Crystal record: YZr2Rh (P4mm)

This crystal was modelled from YZr2Ni (P4mm) by replacing Ni by Rh.

Our DFT code relaxed the cell in r2SCAN, with our DFT code's soft PAW datasets, plane waves to 500 eV, Gaussian smearing of 0.1 eV. A copy was also relaxed with the hybrid HSE06 (our DFT code).

Computing times, on virtual CPUs of a shared AMD EPYC server
Method | k-points | One run
r2SCAN (our DFT code) | 11×11×5 | 44 s on 1 CPU
SCAN (VASP) | 11×11×5 | not given
MS-PBEl (VASP) | 11×11×5 | not given
HSE06 (our DFT code) | 9×9×4 | 77 s on 2 CPUs
HISS+SOC (our DFT code) | 9×9×4 | 2.8 min on 8 CPUs
PBEsol+DMFT (w2dynamics) | 16×16×6 | not given
One run is the wall time to compute the 4-atom cell from scratch, at fixed geometry with those k-points, plus any analysis of its bands, orbitals and charges, which differs between methods. DMFT's k-points and times are for primitive cells, which can have fewer atoms, and one run covers its bands and all the iterations of its loop.

The plasma energy is the unscreened one, from the bands' slopes on the Fermi surface, which was sampled on a fine grid of its own, and not on the k-mesh. It is not the plasmon's energy, which is shifted by transitions between bands. Among metals that have been measured, Drude fits to optical data mostly come within 10% of such values for simple and noble metals. They are up to about 40% lower for transition metals and their compounds, and lower still for strongly correlated ones. The mean over directions is a root mean square, and can be far from the value in any one direction: here the values in the basal plane and along c differ by a factor of up to 1.5. The resistivity is only the part that phonons cause in a perfect, ordered crystal, by the Boltzmann equation with harmonic phonons and no thermal expansion. In tests, half of 74 compounds measured 1.1 to 2 times r2SCAN's value, or 1.2 to 2.1 times PBEsol's, in part from their defects. A quarter measured more, carbides often several times as much, and a few about a third less than was computed. With a mean free path under about 3 nm a real metal's resistivity begins to saturate. That is left out, and may be why PBEsol puts titanium's and vanadium's about 25% high. Vanadium's is 60% high in r2SCAN, which makes its coupling too strong. The mean over directions is the inverse of the mean conductivity, and is near a polycrystal's value. HSE06 tends to make a metal's bands too wide and its moments too large, so a GGA is often nearer to measurement.

Property | Method and value
Formation energy (eV/atom) | r2SCAN gives −0.388, HSE06 gives −0.457
Volume per atom (Å³) | r2SCAN gives 22.34, HSE06 gives 22.68
Resistivity from phonons at 300 K (mean over directions), in μΩ cm | r2SCAN gives 96.5
Drude plasma energy (mean over directions), in eV | r2SCAN gives 3.81

It has no band gap in r2SCAN, and the states at the Fermi level are mainly Zr d and Y d. It has none in HSE06 or HISS+SOC either. Local-orbital LDA in the program SIESTA disagrees on the volume per atom, giving 20.66 Å³. LDA in the program VASP disagrees on the volume per atom, giving 20.66 Å³. Dynamical mean-field theory (PBEsol+DMFT in w2dynamics; U = 4.5 eV and J = 0.67 eV on Rh d) describes the paramagnet at 600 K. Such results depend on U and J. The paramagnet is a Fermi liquid. It has a mass enhancement of 1.0 and no large unscreened d moment.

At 0 K, r2SCAN finds no imaginary vibration in a supercell of 128 atoms.

The crystal is tetragonal (P4mm). Its primitive cell in extended XYZ format, in Å:
4
Lattice="3.3349 0 0 0 3.3349 0 0 0 8.0362" pbc="T T T"
Rh 1.667 1.667 1.865
Y 0 0 8.019
Zr 0 0 3.349
Zr 1.667 1.667 5.421